Relaxed structures from a DFT study of S on O's site in ZrO2 (P21/c)

They can include metastable forms and reference structures, such as a clean host or a free molecule. Learned potentials proposed many of the starting structures, and made any amorphous part.

A periodic cell (O47SZr24), relaxed in r2SCAN:
72
Lattice="6.0144 -5.2253 -5.2696 6.0144 5.2253 -5.2696 3.4302 0 10.5104" pbc="T T T"
O 8.515 0.864 -7.07
Zr 10.255 -0.232 -6.806
Zr 7.323 -2.807 -6.37
Zr 7.368 2.44 -6.43
O 9.078 -1.771 -6.109
O 10.909 1.21 -5.311
O 11.416 -1.293 -5.161
O 6.248 -1.206 -5.25
O 6.258 3.991 -5.167
O 8.135 1.865 -4.51
O 8.082 -3.474 -4.446
Zr 9.818 -2.393 -4.181
Zr 6.99 0.369 -3.901
Zr 12.025 0.15 -3.677
O 8.724 -0.78 -3.545
O 5.358 1.368 -2.804
O 5.302 -3.981 -2.733
O 10.498 1.361 -2.733
S 6.084 -1.397 -2.524
O 10.955 -1.354 -2.513
O 5.828 3.872 -2.529
O 7.728 0.956 -1.909
O 7.683 -4.429 -1.796
O 12.794 0.822 -1.773
O 2.488 0.902 -1.832
Zr 14.552 -0.219 -1.551
Zr 4.181 -0.165 -1.495
Zr 9.353 -0.231 -1.544
Zr 6.487 2.392 -1.141
Zr 6.55 -3.058 -0.919
O 8.253 -1.795 -0.78
O 3.078 -1.705 -0.827
O 8.221 3.488 -0.827
O 10.034 1.243 -0.137
O 4.908 1.281 -0.131
O 10.57 -1.28 0.104
O 5.386 -1.268 0.177
O 7.247 1.712 0.769
O 12.339 1.743 0.804
O 7.271 -3.546 0.946
Zr 3.857 -2.354 1.124
Zr 9.005 -2.388 1.119
Zr 8.959 2.824 1.074
Zr 0.887 0.219 1.535
Zr 6.058 0.224 1.516
Zr 11.191 0.2 1.5
O 2.651 -0.855 1.814
O 7.797 -0.867 1.796
O 12.926 -0.881 1.792
O 7.762 4.31 1.829
O 9.625 -3.882 2.513
O 4.478 1.346 2.508
O 9.631 1.348 2.475
O 10.124 -1.341 2.703
O 10.115 3.896 2.707
O 4.978 -1.341 2.763
O 6.804 0.876 3.436
Zr 3.424 -0.24 3.737
Zr 8.539 -0.199 3.694
Zr 5.592 -2.855 4.143
Zr 5.621 2.391 4.158
O 7.341 -1.757 4.386
O 7.357 3.478 4.425
O 9.186 -3.94 5.131
O 4.054 1.253 5.15
O 9.222 1.336 5.067
O 4.533 -1.287 5.367
O 6.382 1.739 6.061
Zr 8.053 -2.437 6.259
Zr 8.105 2.848 6.338
Zr 5.2 0.214 6.769
O 6.918 -0.871 7.047

A periodic cell (O47SZr24, charge +2), relaxed in r2SCAN:
72
Lattice="6.0144 -5.2253 -5.2696 6.0144 5.2253 -5.2696 3.4302 0 10.5104" pbc="T T T"
O 8.511 0.926 -7.086
Zr 10.243 -0.17 -6.784
Zr 7.349 -2.79 -6.389
Zr 7.343 2.457 -6.416
O 9.036 -1.656 -6.02
O 6.204 -1.098 -5.318
O 10.902 1.214 -5.251
O 11.422 -1.299 -5.152
O 6.233 4.042 -5.144
O 8.249 -3.656 -4.6
O 8.133 1.735 -4.508
Zr 9.888 -2.49 -4.243
Zr 9.823 2.87 -4.159
Zr 6.805 0.438 -3.889
Zr 6.912 -4.944 -3.69
Zr 12.013 0.152 -3.652
O 8.253 -1.164 -3.377
S 6.842 -1.987 -2.992
O 5.322 1.357 -2.774
O 10.414 1.333 -2.714
O 5.247 -3.771 -2.637
O 10.774 -1.326 -2.565
O 5.794 3.92 -2.517
O 2.552 0.938 -1.871
O 7.637 0.87 -1.911
O 12.776 0.839 -1.778
O 7.637 -4.463 -1.724
Zr 14.554 -0.201 -1.549
Zr 4.157 -0.146 -1.496
Zr 9.341 -0.185 -1.443
Zr 6.52 2.432 -1.133
Zr 6.542 -2.984 -0.803
O 3.032 -1.666 -0.788
O 8.262 3.454 -0.829
O 8.221 -1.726 -0.686
O 4.937 1.289 -0.137
O 10.023 1.261 -0.105
O 5.401 -1.279 0.029
O 10.577 -1.253 0.099
O 7.254 1.719 0.766
O 12.353 1.764 0.768
O 7.304 -3.572 0.975
Zr 9.041 -2.385 1.139
Zr 8.96 2.847 1.092
Zr 6.083 0.214 1.502
Zr 11.195 0.238 1.519
O 2.587 -0.895 1.842
O 7.791 -0.871 1.802
O 12.917 -0.832 1.826
O 7.735 4.289 1.866
O 9.686 -3.895 2.512
O 4.48 1.325 2.493
O 9.62 1.37 2.492
O 4.964 -1.353 2.688
O 10.134 -1.332 2.69
O 10.14 3.919 2.706
O 6.789 0.913 3.407
Zr 3.404 -0.222 3.728
Zr 8.522 -0.156 3.658
Zr 5.567 -2.838 4.118
Zr 5.603 2.415 4.142
O 7.305 -1.729 4.356
O 7.314 3.536 4.447
O 9.223 -3.887 5.129
O 4.061 1.273 5.145
O 9.16 1.416 5.083
O 4.559 -1.264 5.36
O 6.381 1.747 6.039
Zr 8.045 -2.419 6.165
Zr 8.069 2.917 6.337
Zr 5.229 0.226 6.744
O 7.126 -0.843 7.109

A periodic cell (O47SZr24, charge +4), relaxed in r2SCAN:
72
Lattice="6.0144 -5.2253 -5.2696 6.0144 5.2253 -5.2696 3.4302 0 10.5104" pbc="T T T"
Zr 10.315 -0.187 -6.853
O 8.421 0.779 -6.857
O 8.917 -1.551 -5.935
O 10.886 1.212 -5.335
O 6.181 -1.387 -5.187
O 11.348 -1.289 -5.182
O 6.25 3.968 -5.172
Zr 7.71 -0.048 -4.926
O 8.084 -3.489 -4.468
O 8.066 1.838 -4.373
Zr 9.842 -2.489 -4.114
Zr 9.811 2.819 -4.146
Zr 12.029 0.177 -3.698
O 8.694 -0.898 -3.393
O 5.368 -3.672 -2.688
S 6.427 0.099 -2.682
O 5.37 1.324 -2.654
O 10.426 1.3 -2.724
O 10.989 -1.387 -2.507
O 5.804 3.885 -2.536
O 7.631 -4.446 -1.77
O 2.505 0.905 -1.825
O 12.772 0.85 -1.816
O 7.484 0.708 -1.668
Zr 14.5 -0.216 -1.585
Zr 9.471 -0.286 -1.492
Zr 4.093 -0.216 -1.396
Zr 11.544 2.37 -1.142
Zr 6.538 -2.924 -0.958
Zr 6.473 2.549 -0.976
O 8.268 3.397 -0.878
O 3.026 -1.773 -0.801
O 8.219 -1.796 -0.843
O 9.995 1.213 -0.122
O 4.871 1.277 -0.081
O 5.394 -1.302 0.032
O 10.554 -1.303 0.115
O 7.235 -3.53 0.847
O 12.294 1.712 0.833
O 7.192 1.789 0.845
Zr 8.982 -2.423 1.11
Zr 8.973 2.814 1.1
Zr 0.93 0.222 1.547
Zr 6.051 0.189 1.497
Zr 11.14 0.161 1.532
O 7.793 -0.868 1.75
O 12.935 -0.869 1.825
O 2.666 -0.807 1.773
O 7.754 4.335 1.788
O 9.638 -3.914 2.488
O 4.46 1.309 2.546
O 9.643 1.36 2.48
O 4.958 -1.374 2.708
O 10.087 -1.363 2.746
O 10.114 3.923 2.686
O 6.775 0.847 3.409
Zr 3.41 -0.222 3.728
Zr 8.449 -0.225 3.693
Zr 10.68 -2.909 4.121
Zr 10.688 2.527 4.105
Zr 5.636 2.353 4.163
O 7.27 -1.767 4.397
O 7.369 3.456 4.443
O 9.28 1.216 5.046
O 9.158 -3.998 5.129
O 4.077 1.245 5.17
O 4.549 -1.289 5.364
O 6.452 1.676 6.058
Zr 7.974 -2.489 6.229
Zr 8.127 2.835 6.286
Zr 5.225 0.196 6.752
O 7.133 -0.884 7.171

A periodic cell (O47SZr24, charge -2), relaxed in r2SCAN:
72
Lattice="6.0144 -5.2253 -5.2696 6.0144 5.2253 -5.2696 3.4302 0 10.5104" pbc="T T T"
O 8.497 0.823 -7.06
Zr 10.255 -0.229 -6.807
Zr 7.354 -2.835 -6.391
Zr 7.385 2.432 -6.414
O 9.122 -1.817 -6.155
O 6.269 -1.212 -5.297
O 10.868 1.211 -5.309
O 11.427 -1.288 -5.168
O 6.262 3.994 -5.164
O 8.083 -3.455 -4.452
O 8.123 1.872 -4.502
Zr 9.827 -2.39 -4.186
Zr 9.846 2.876 -4.166
Zr 6.934 0.383 -3.865
Zr 12.017 0.165 -3.689
O 8.807 -0.728 -3.596
O 5.296 -4.027 -2.755
O 5.273 1.404 -2.756
O 10.496 1.375 -2.726
S 6.2 -1.469 -2.618
O 10.993 -1.363 -2.518
O 5.844 3.874 -2.528
O 7.693 0.932 -1.891
O 7.664 -4.438 -1.775
O 2.49 0.838 -1.814
O 12.787 0.81 -1.761
Zr 4.285 -0.241 -1.571
Zr 9.357 -0.235 -1.575
Zr 14.563 -0.228 -1.56
Zr 6.467 2.386 -1.136
Zr 6.51 -3.032 -0.914
O 8.261 -1.781 -0.79
O 3.069 -1.725 -0.832
O 8.24 3.46 -0.84
O 10.029 1.238 -0.144
O 4.912 1.256 -0.115
O 10.585 -1.28 0.089
O 5.403 -1.282 0.17
O 7.242 1.734 0.794
O 12.323 1.771 0.816
O 7.258 -3.521 0.958
Zr 9.006 -2.382 1.1
Zr 8.966 2.822 1.071
Zr 0.89 0.232 1.534
Zr 6.054 0.224 1.505
Zr 11.204 0.199 1.489
O 7.807 -0.854 1.777
O 12.942 -0.861 1.765
O 2.659 -0.824 1.809
O 7.776 4.332 1.806
O 9.621 -3.879 2.505
O 4.477 1.349 2.514
O 9.631 1.335 2.464
O 10.138 -1.357 2.674
O 10.12 3.88 2.698
O 4.979 -1.327 2.756
O 6.804 0.86 3.439
Zr 3.407 -0.236 3.737
Zr 8.558 -0.211 3.688
Zr 5.594 -2.848 4.138
Zr 5.635 2.381 4.155
O 7.347 -1.771 4.363
O 7.374 3.466 4.404
O 9.186 -3.952 5.12
O 4.053 1.253 5.149
O 9.196 1.329 5.061
O 4.539 -1.284 5.363
O 6.387 1.741 6.061
Zr 8.077 -2.435 6.253
Zr 8.127 2.849 6.339
Zr 5.217 0.217 6.789
O 6.954 -0.854 7.01

A periodic cell (O47SZr24, charge +1, atomic moments summing to 0.8 μB), relaxed in r2SCAN:
72
Lattice="6.0144 -5.2253 -5.2696 6.0144 5.2253 -5.2696 3.4302 0 10.5104" pbc="T T T"
O 8.505 0.866 -7.062
Zr 10.232 -0.227 -6.798
Zr 7.322 -2.811 -6.363
Zr 7.364 2.455 -6.435
O 9.079 -1.765 -6.117
O 10.912 1.203 -5.305
O 11.419 -1.3 -5.164
O 6.222 -1.214 -5.209
O 6.263 3.996 -5.173
O 8.126 1.895 -4.494
O 8.073 -3.455 -4.439
Zr 9.82 -2.397 -4.179
Zr 7.012 0.385 -3.942
Zr 12.017 0.134 -3.665
O 8.745 -0.762 -3.564
O 5.367 1.369 -2.81
O 5.321 -3.848 -2.727
O 10.472 1.354 -2.73
S 6.176 -1.381 -2.467
O 10.955 -1.364 -2.507
O 5.815 3.909 -2.531
O 7.643 0.841 -1.879
O 7.669 -4.459 -1.781
O 12.776 0.805 -1.764
O 2.482 0.89 -1.818
Zr 14.545 -0.222 -1.556
Zr 4.166 -0.152 -1.486
Zr 9.368 -0.245 -1.538
Zr 6.473 2.405 -1.141
Zr 11.585 2.364 -1.146
Zr 6.577 -3.089 -0.87
O 8.242 3.437 -0.874
O 8.26 -1.816 -0.773
O 3.097 -1.716 -0.845
O 10.026 1.228 -0.139
O 4.896 1.284 -0.132
O 10.566 -1.286 0.108
O 5.404 -1.265 0.159
O 7.235 1.723 0.766
O 12.322 1.754 0.795
O 7.275 -3.551 0.979
Zr 9.012 -2.389 1.137
Zr 3.864 -2.347 1.111
Zr 8.954 2.818 1.064
Zr 0.897 0.223 1.529
Zr 6.065 0.227 1.511
Zr 11.182 0.197 1.504
O 7.809 -0.856 1.789
O 2.664 -0.826 1.782
O 12.944 -0.841 1.78
O 7.764 4.309 1.817
O 9.636 -3.883 2.518
O 4.476 1.343 2.513
O 9.627 1.353 2.471
O 4.978 -1.347 2.744
O 10.128 -1.337 2.722
O 10.123 3.9 2.697
O 6.799 0.866 3.439
Zr 3.429 -0.243 3.726
Zr 8.531 -0.191 3.692
Zr 5.624 2.384 4.164
O 7.337 -1.776 4.361
O 7.362 3.469 4.424
O 9.177 -3.943 5.131
O 9.225 1.34 5.056
O 4.055 1.242 5.157
O 4.539 -1.291 5.359
O 6.379 1.744 6.076
Zr 8.004 -2.441 6.219
Zr 8.104 2.855 6.336
Zr 5.198 0.213 6.767
O 6.969 -0.863 7.053

A periodic cell (O47SZr24, charge +3, atomic moments summing to 0.8 μB), relaxed in r2SCAN:
72
Lattice="6.0144 -5.2253 -5.2696 6.0144 5.2253 -5.2696 3.4302 0 10.5104" pbc="T T T"
O 8.508 0.825 -7.09
Zr 10.227 -0.228 -6.796
Zr 7.333 -2.77 -6.412
Zr 7.33 2.37 -6.422
O 9.093 -1.749 -6.088
O 10.94 1.217 -5.36
O 11.43 -1.286 -5.154
O 6.3 3.966 -5.176
O 6.28 -1.318 -5.094
O 8.268 -3.679 -4.621
O 8.136 1.746 -4.467
Zr 9.904 -2.338 -4.134
Zr 9.917 2.677 -4.149
Zr 6.997 0.298 -3.807
Zr 12.119 0.139 -3.722
O 8.593 -0.962 -3.428
O 5.52 1.548 -2.855
O 5.427 -3.718 -2.726
O 10.509 1.262 -2.744
O 10.989 -1.355 -2.524
O 5.848 3.983 -2.509
S 4.798 -0.655 -2.437
O 7.723 -4.358 -1.86
O 2.435 0.849 -1.867
O 7.644 0.796 -1.828
O 12.848 0.821 -1.819
Zr 9.389 -0.241 -1.52
Zr 6.529 2.399 -1.132
Zr 6.525 -2.897 -0.994
O 3.067 -1.874 -0.852
O 8.287 3.453 -0.941
O 8.167 -1.744 -0.812
Zr 3.439 0.041 -0.36
O 10.073 1.243 -0.148
O 4.964 1.331 -0.056
O 10.539 -1.299 0.085
O 5.368 -1.283 0.153
O 7.256 -3.532 0.802
O 7.291 1.738 0.777
O 12.344 1.779 0.802
Zr 9.022 2.803 1.04
Zr 8.987 -2.393 1.088
Zr 6.152 0.213 1.522
Zr 11.192 0.192 1.494
O 2.756 -0.782 1.567
Zr 0.845 0.196 1.6
O 12.992 -0.805 1.747
O 7.838 -0.871 1.786
O 7.845 4.334 1.761
O 9.622 -3.873 2.479
O 4.514 1.336 2.506
O 9.628 1.333 2.469
O 4.955 -1.402 2.722
O 10.143 -1.335 2.718
O 10.177 3.876 2.677
O 6.808 0.813 3.46
Zr 3.455 -0.213 3.7
Zr 8.553 -0.219 3.725
Zr 8.57 4.966 3.675
Zr 5.616 -2.862 4.102
Zr 5.65 2.379 4.142
O 7.408 -1.836 4.326
O 7.4 3.436 4.367
O 9.254 -3.991 5.135
O 9.227 1.249 5.089
O 4.046 1.251 5.134
O 4.598 -1.259 5.338
O 6.373 1.756 6.08
Zr 8.105 -2.584 6.159
Zr 8.11 2.864 6.303
Zr 5.139 0.254 6.734
O 7.146 -0.781 6.883

A periodic cell (O47SZr24, charge +6), relaxed in r2SCAN:
72
Lattice="6.0144 -5.2253 -5.2696 6.0144 5.2253 -5.2696 3.4302 0 10.5104" pbc="T T T"
Zr 10.33 -0.129 -6.852
O 8.427 0.824 -6.772
O 8.924 -1.637 -6.024
O 10.857 1.243 -5.305
O 6.202 -1.5 -5.2
O 11.306 -1.248 -5.158
O 6.227 3.901 -5.166
Zr 7.702 -0.24 -5.098
O 8.099 -3.552 -4.516
Zr 9.817 -2.519 -4.127
Zr 9.881 2.827 -4.082
O 7.792 1.745 -3.851
Zr 12.014 0.183 -3.682
O 8.742 -0.853 -3.485
O 4.014 -0.926 -3.197
S 6.872 0.793 -3.035
O 5.374 -3.716 -2.667
O 10.405 1.307 -2.707
O 5.553 1.475 -2.696
O 10.982 -1.403 -2.506
O 5.79 3.958 -2.512
O 2.479 0.827 -1.882
O 7.665 -4.422 -1.805
O 12.765 0.86 -1.804
O 7.5 0.761 -1.666
Zr 14.468 -0.232 -1.596
Zr 9.488 -0.313 -1.5
Zr 4.02 -0.272 -1.329
Zr 11.544 2.369 -1.11
Zr 6.557 -2.946 -0.959
O 8.199 -1.772 -0.861
Zr 6.431 2.634 -0.891
O 8.253 3.423 -0.865
O 2.927 -1.834 -0.651
O 9.99 1.198 -0.126
O 4.868 1.286 -0.125
O 5.381 -1.311 0.009
O 10.548 -1.315 0.111
O 7.24 -3.552 0.83
O 7.189 1.784 0.838
O 12.247 1.753 0.892
Zr 8.97 -2.417 1.099
Zr 8.965 2.813 1.079
Zr 0.933 0.188 1.543
Zr 6.059 0.198 1.475
Zr 11.092 0.164 1.516
O 2.659 -0.871 1.799
O 7.778 -0.887 1.755
O 12.909 -0.817 1.826
O 7.724 4.315 1.795
O 9.622 -3.933 2.454
O 4.463 1.288 2.52
O 9.621 1.355 2.463
O 4.982 -1.388 2.682
O 10.103 3.918 2.654
O 10.088 -1.367 2.761
O 6.78 0.856 3.381
Zr 8.411 -0.259 3.689
Zr 3.408 -0.224 3.717
Zr 10.604 2.531 4.039
Zr 10.668 -2.985 4.081
Zr 5.627 2.337 4.138
O 7.238 -1.737 4.468
O 7.337 3.462 4.451
O 9.372 1.127 5.016
O 9.154 -4.057 5.126
O 4.078 1.25 5.161
O 4.543 -1.28 5.348
O 6.481 1.62 6.045
Zr 7.994 -2.547 6.249
Zr 8.03 2.923 6.309
Zr 5.179 0.212 6.706

A periodic cell (O47SZr24, charge +5, atomic moments summing to 0.7 μB), relaxed in r2SCAN:
72
Lattice="6.0144 -5.2253 -5.2696 6.0144 5.2253 -5.2696 3.4302 0 10.5104" pbc="T T T"
Zr 10.323 -0.168 -6.875
O 8.428 0.794 -6.864
O 8.931 -1.565 -5.961
O 10.881 1.218 -5.331
O 6.193 -1.384 -5.154
O 11.343 -1.263 -5.173
O 6.246 3.966 -5.179
Zr 7.745 -0.075 -4.997
O 8.076 -3.493 -4.472
O 8.05 1.796 -4.34
Zr 9.823 -2.494 -4.119
Zr 9.812 2.795 -4.141
Zr 12.03 0.186 -3.692
O 8.674 -0.879 -3.402
O 3.77 -0.872 -3.294
O 5.369 -3.684 -2.68
S 6.504 0.201 -2.662
O 10.419 1.292 -2.715
O 5.425 1.296 -2.628
O 10.989 -1.399 -2.516
O 5.798 3.872 -2.542
O 7.626 -4.472 -1.765
O 12.761 0.836 -1.801
O 2.469 0.902 -1.823
O 7.499 0.73 -1.656
Zr 14.498 -0.213 -1.59
Zr 9.515 -0.306 -1.49
Zr 4.011 -0.225 -1.357
Zr 11.546 2.373 -1.138
Zr 6.547 -2.938 -0.956
O 8.217 -1.785 -0.859
Zr 6.461 2.613 -0.923
O 8.282 3.384 -0.888
O 2.996 -1.795 -0.774
O 9.999 1.202 -0.116
O 4.86 1.293 -0.094
O 5.402 -1.288 -0.024
O 10.567 -1.312 0.113
O 7.195 1.785 0.843
O 7.234 -3.523 0.853
O 12.274 1.741 0.857
Zr 8.981 -2.413 1.11
Zr 8.983 2.81 1.098
Zr 0.936 0.211 1.542
Zr 6.048 0.182 1.484
Zr 11.132 0.169 1.532
O 7.792 -0.863 1.747
O 2.676 -0.811 1.757
O 12.941 -0.848 1.804
O 7.753 4.333 1.781
O 9.627 -3.909 2.482
O 4.455 1.305 2.536
O 9.63 1.361 2.489
O 4.966 -1.387 2.685
O 10.118 3.926 2.677
O 10.084 -1.355 2.755
O 6.762 0.83 3.406
Zr 3.417 -0.223 3.715
Zr 8.44 -0.229 3.698
Zr 10.654 -2.899 4.124
Zr 10.658 2.528 4.1
Zr 5.633 2.337 4.155
O 7.277 -1.774 4.409
O 7.373 3.441 4.433
O 9.149 -4 5.13
O 9.288 1.202 5.059
O 4.076 1.243 5.169
O 4.554 -1.283 5.355
O 6.463 1.659 6.059
Zr 7.977 -2.495 6.242
Zr 8.105 2.853 6.271
Zr 5.209 0.199 6.741

A periodic cell (O47SZr24), relaxed in r2SCAN:
72
Lattice="6.0144 -5.2253 -5.2696 6.0144 5.2253 -5.2696 3.4302 0 10.5104" pbc="T T T"
O 8.545 0.864 -7.084
Zr 10.306 -0.2 -6.819
Zr 7.329 -2.804 -6.362
Zr 7.367 2.394 -6.39
O 9.073 -1.729 -6.098
O 10.824 1.333 -5.38
O 6.255 -1.264 -5.157
O 11.38 -1.271 -5.187
O 6.268 3.959 -5.184
O 8.075 -3.477 -4.404
O 8.056 1.789 -4.417
Zr 9.831 -2.387 -4.185
Zr 9.808 2.823 -4.147
Zr 12.112 0.244 -3.833
Zr 6.91 0.216 -3.749
O 8.647 -0.861 -3.476
O 5.344 -3.831 -2.785
O 5.336 1.338 -2.766
O 10.476 1.309 -2.759
O 10.984 -1.358 -2.566
O 5.789 3.807 -2.596
O 5.784 -1.288 -2.54
O 7.623 0.789 -1.788
O 12.802 0.768 -1.833
O 2.485 0.891 -1.811
Zr 9.416 -0.231 -1.559
Zr 14.574 -0.226 -1.586
Zr 4.21 -0.151 -1.544
S 7.365 -4.776 -1.236
Zr 6.535 2.405 -1.141
Zr 6.34 -2.613 -1.049
O 8.209 -1.797 -0.863
O 8.443 3.232 -0.942
O 3.071 -1.732 -0.831
O 10.103 1.219 -0.122
O 4.925 1.309 -0.137
O 10.541 -1.292 0.074
O 5.335 -1.181 0.113
O 12.402 1.735 0.784
O 7.214 1.83 0.832
O 7.065 -3.212 1.038
Zr 8.932 -2.394 1.093
Zr 9.011 2.805 1.057
Zr 0.887 0.179 1.486
Zr 11.217 0.195 1.502
Zr 6.087 0.263 1.505
O 7.868 -0.736 1.729
O 7.852 4.406 1.698
O 12.96 -0.855 1.763
O 2.679 -0.808 1.818
O 9.614 -3.871 2.489
O 4.481 1.323 2.516
O 9.651 1.349 2.495
O 5.064 -1.409 2.688
O 10.115 -1.351 2.718
O 10.14 3.878 2.703
O 6.777 0.834 3.462
Zr 3.617 -0.309 3.745
Zr 8.543 -0.204 3.703
Zr 5.669 -2.906 4.113
Zr 5.622 2.416 4.144
O 7.4 -1.793 4.36
O 7.389 3.443 4.375
O 9.197 -3.968 5.105
O 4.07 1.245 5.146
O 9.206 1.266 5.112
O 4.629 -1.292 5.354
O 6.366 1.767 6.073
Zr 8.095 -2.385 6.329
Zr 8.11 2.813 6.321
Zr 5.188 0.232 6.772
O 6.921 -0.844 7.034

A periodic cell (O47SZr24, charge +2), relaxed in r2SCAN:
72
Lattice="6.0144 -5.2253 -5.2696 6.0144 5.2253 -5.2696 3.4302 0 10.5104" pbc="T T T"
O 8.575 0.928 -7.098
Zr 10.266 -0.213 -6.775
Zr 7.316 -2.8 -6.381
Zr 7.348 2.411 -6.401
O 9.042 -1.73 -6.098
O 10.85 1.339 -5.351
O 6.249 -1.257 -5.174
O 11.315 -1.337 -5.167
O 6.247 3.965 -5.2
O 8.032 -3.471 -4.396
O 8.039 1.828 -4.417
Zr 9.774 -2.421 -4.178
Zr 9.773 2.846 -4.149
Zr 6.906 0.242 -3.771
Zr 11.962 0.104 -3.744
O 8.651 -0.823 -3.507
O 10.448 1.32 -2.755
O 5.33 1.399 -2.758
O 5.503 -3.833 -2.747
O 5.769 -1.255 -2.57
O 10.953 -1.361 -2.55
O 5.888 3.948 -2.511
O 12.843 0.896 -1.952
O 7.606 0.799 -1.805
O 2.48 0.903 -1.822
Zr 9.366 -0.207 -1.563
Zr 14.548 -0.216 -1.618
Zr 4.19 -0.145 -1.545
Zr 6.325 -2.603 -1.14
Zr 6.5 2.395 -1.137
O 8.228 -1.845 -0.935
O 8.34 3.353 -0.949
O 3.036 -1.674 -0.773
S 7.47 -4.756 -0.538
O 10.097 1.246 -0.134
O 4.9 1.27 -0.123
O 10.563 -1.26 0.073
O 5.374 -1.242 0.085
O 7.325 -3.552 0.668
O 12.45 1.702 0.749
O 7.254 1.74 0.771
Zr 9.089 -2.339 1.06
Zr 8.991 2.808 1.052
Zr 0.84 0.161 1.408
Zr 6.089 0.246 1.477
Zr 11.245 0.235 1.505
O 7.797 -0.918 1.731
O 12.983 -0.852 1.817
O 7.739 4.271 1.803
O 2.62 -0.733 1.919
O 9.621 -3.85 2.45
O 4.485 1.315 2.508
O 9.654 1.344 2.474
O 5.046 -1.406 2.68
O 10.14 -1.321 2.704
O 10.113 3.896 2.69
O 6.82 0.87 3.392
Zr 3.655 -0.285 3.733
Zr 8.547 -0.211 3.692
Zr 5.661 -2.89 4.124
Zr 5.673 2.409 4.124
O 7.368 -1.734 4.406
O 7.349 3.527 4.435
O 9.176 -3.962 5.082
O 4.135 1.27 5.118
O 9.203 1.278 5.093
O 4.601 -1.286 5.345
O 6.404 1.752 6.052
Zr 8.107 -2.369 6.31
Zr 8.101 2.84 6.339
Zr 5.208 0.229 6.769
O 6.899 -0.881 7.061

A periodic cell (O47SZr24, charge +4), relaxed in r2SCAN:
72
Lattice="6.0144 -5.2253 -5.2696 6.0144 5.2253 -5.2696 3.4302 0 10.5104" pbc="T T T"
O 8.473 0.806 -7.06
Zr 10.152 -0.301 -6.791
Zr 7.338 2.368 -6.384
O 9.042 -1.873 -5.986
O 10.716 1.249 -5.305
O 6.304 -1.306 -5.156
O 11.463 -1.234 -5.226
O 6.196 3.906 -5.19
O 7.968 1.858 -4.343
Zr 10.021 -2.317 -4.163
Zr 9.691 2.865 -4.1
Zr 12.102 0.237 -3.778
Zr 6.936 0.169 -3.741
O 8.043 -3.294 -3.621
O 8.79 -0.724 -3.566
O 5.314 -3.974 -2.681
O 5.349 1.319 -2.736
O 10.512 1.363 -2.727
O 11.062 -1.314 -2.565
O 5.81 3.863 -2.552
O 5.768 -1.359 -2.527
S 8.127 -3.481 -2.047
O 12.908 0.949 -1.947
O 7.648 0.732 -1.743
O 2.439 0.854 -1.715
Zr 14.545 -0.243 -1.587
Zr 9.486 -0.118 -1.629
Zr 4.188 -0.143 -1.527
O 8.294 -2.087 -1.278
Zr 6.534 2.368 -1.137
Zr 6.006 -2.771 -1.017
O 8.253 3.539 -0.873
O 3.074 -1.78 -0.793
O 4.918 1.318 -0.12
O 10.113 1.277 -0.143
O 10.404 -1.294 0.037
O 5.301 -1.217 0.141
O 7.228 -3.546 0.533
O 12.48 1.638 0.764
O 7.258 1.769 0.775
Zr 8.972 -2.48 1.076
Zr 8.989 2.819 1.084
Zr 0.704 0.015 1.474
Zr 6.113 0.244 1.489
Zr 11.192 0.191 1.474
O 7.783 -0.941 1.675
O 12.881 -0.975 1.846
O 7.806 4.357 1.779
O 2.562 -0.698 1.901
O 9.607 -3.874 2.475
O 9.636 1.32 2.466
O 4.588 1.377 2.496
O 4.996 -1.365 2.726
O 10.093 -1.367 2.675
O 10.106 3.863 2.735
O 6.84 0.852 3.414
Zr 8.547 -0.208 3.696
Zr 3.615 -0.318 3.779
Zr 10.701 -2.755 4.044
Zr 5.656 2.388 4.144
Zr 5.698 -2.857 4.162
O 7.316 3.515 4.449
O 7.406 -1.744 4.45
O 4.067 1.217 5.15
O 9.193 1.223 5.116
O 9.356 -3.97 5.161
O 4.611 -1.315 5.389
O 6.355 1.703 6.066
Zr 8.111 -2.389 6.347
Zr 8.068 2.738 6.343
Zr 5.195 0.177 6.809
O 6.905 -0.891 7.092

A periodic cell (O47SZr24, charge -2), relaxed in r2SCAN:
72
Lattice="6.0144 -5.2253 -5.2696 6.0144 5.2253 -5.2696 3.4302 0 10.5104" pbc="T T T"
O 8.55 0.891 -7.102
Zr 10.333 -0.209 -6.781
Zr 7.364 -2.855 -6.419
Zr 7.354 2.389 -6.385
O 9.074 -1.717 -6.084
O 10.755 1.27 -5.296
O 6.243 3.961 -5.177
O 6.292 -1.292 -5.15
O 11.417 -1.319 -5.148
O 8.224 -3.716 -4.772
O 8.059 1.766 -4.48
Zr 9.778 -2.459 -4.175
Zr 9.793 2.826 -4.129
Zr 12.046 0.194 -3.778
Zr 6.914 0.231 -3.746
O 8.641 -0.835 -3.492
O 5.249 -3.864 -2.76
O 5.33 1.345 -2.776
O 10.491 1.335 -2.733
O 5.818 3.846 -2.551
O 5.767 -1.293 -2.5
O 10.969 -1.346 -2.533
S 8.265 -3.475 -2.198
O 2.557 0.938 -1.973
O 12.838 0.866 -1.852
O 7.715 0.976 -1.914
Zr 14.567 -0.217 -1.558
Zr 4.214 -0.188 -1.541
Zr 9.367 -0.247 -1.544
Zr 6.484 2.389 -1.127
Zr 6.32 -2.802 -1.009
O 3.027 -1.693 -0.803
O 8.188 3.523 -0.767
O 8 -1.378 -0.569
O 4.951 1.266 -0.172
O 10.079 1.236 -0.131
O 5.3 -1.251 0.15
O 10.542 -1.31 0.074
O 7.209 -3.471 0.821
O 7.312 1.667 0.753
O 12.402 1.711 0.786
Zr 8.95 -2.37 1.062
Zr 8.98 2.824 1.092
Zr 6.143 0.183 1.484
Zr 11.228 0.202 1.512
Zr 0.879 0.245 1.564
O 12.94 -0.897 1.788
O 7.778 4.325 1.804
O 2.554 -0.94 1.921
O 7.765 -0.983 1.957
O 4.717 1.29 2.43
O 9.618 -3.888 2.479
O 9.643 1.332 2.496
O 4.988 -1.38 2.746
O 10.137 -1.34 2.697
O 10.118 3.888 2.717
O 6.91 0.888 3.434
Zr 3.442 -0.295 3.719
Zr 8.569 -0.25 3.75
Zr 5.653 2.37 4.103
Zr 5.642 -2.874 4.152
O 7.356 3.498 4.413
O 7.349 -1.734 4.478
O 9.182 -3.935 5.123
O 4.11 1.233 5.14
O 9.21 1.26 5.125
O 4.548 -1.322 5.372
O 6.417 1.718 6.008
Zr 8.116 2.833 6.33
Zr 8.124 -2.386 6.363
Zr 5.199 0.221 6.733
O 6.89 -0.903 7.057
